Crystal record: VCuGa2 (P4/mmm)

VCuGa2 was derived from TaCuGa2 (P4/mmm) by replacing Ta by V.

We optimised the atoms and lattice with plane-wave r2SCAN in our DFT code, keeping the symmetry. For comparison we relaxed it with the hybrid HSE06 (our DFT code).

Computing times, on virtual CPUs of a shared AMD EPYC server
Method | k-points | One run
r2SCAN (our DFT code) | 10×10×10 | 26 s on 1 CPU
r2SCAN+D3(BJ)-ATM (our DFT code) | 10×10×10 | 24 s on 1 CPU
r2SCAN-L (VASP) | 10×10×10 | not given
HSE06 (our DFT code) | 8×8×8 | 58 s on 2 CPUs
PBEsol+DMFT (w2dynamics) | 16×16×16 | not given
One run is the wall time to compute the 4-atom cell from scratch, at fixed geometry with those k-points, plus any analysis of its bands, orbitals and charges, which differs between methods. DMFT's k-points and times are for primitive cells, which can have fewer atoms, and one run covers its bands and all the iterations of its loop.

The plasma energy is the unscreened one, from the bands' slopes on the Fermi surface, which was sampled on a fine grid of its own, and not on the k-mesh. It is not the plasmon's energy, which is shifted by transitions between bands. Among metals that have been measured, Drude fits to optical data mostly come within 10% of such values for simple and noble metals. They are up to about 40% lower for transition metals and their compounds, and lower still for strongly correlated ones. The mean over directions is a root mean square. The resistivity is only the part that phonons cause in a perfect, ordered crystal, by the Boltzmann equation with harmonic phonons and no thermal expansion. In tests, half of 74 compounds measured 1.1 to 2 times r2SCAN's value, or 1.2 to 2.1 times PBEsol's, in part from their defects. A quarter measured more, carbides often several times as much, and a few about a third less than was computed. The mean over directions is the inverse of the mean conductivity, and is near a polycrystal's value. HSE06 tends to make a metal's bands too wide and its moments too large, so a GGA is often nearer to measurement.

The crystal is tetragonal (P4/mmm). Its primitive cell in extended XYZ format, in Å:
4
Lattice="3.8432 0 0 0 3.8432 0 0 0 3.6116" pbc="T T T"
Cu 1.922 1.922 0
Ga 0 1.922 1.806
Ga 1.922 0 1.806
V 0 0 0

Property | r2SCAN | HSE06
Formation energy (eV/atom) | −0.209 | −0.240
Volume per atom (Å³) | 13.34 | 13.46
Resistivity from phonons at 300 K (mean over directions), in μΩ cm | 8.8 | n/a
Drude plasma energy (mean over directions), in eV | 4.13 | n/a

It has no band gap in r2SCAN, and the states at the Fermi level are mainly V d. It has none in HSE06 either. Local-orbital BLYP in the program SIESTA disagrees on the formation energy, giving −0.021 eV/atom. Dynamical mean-field theory (PBEsol+DMFT in w2dynamics; U = 4.9 eV and J = 0.64 eV on V d) describes the paramagnet at 600 K. Such results depend on U and J. The paramagnet is a Fermi liquid. It has a mass enhancement of 1.3 and no large unscreened d moment.

At 0 K, r2SCAN finds no imaginary vibration in a supercell of 144 atoms.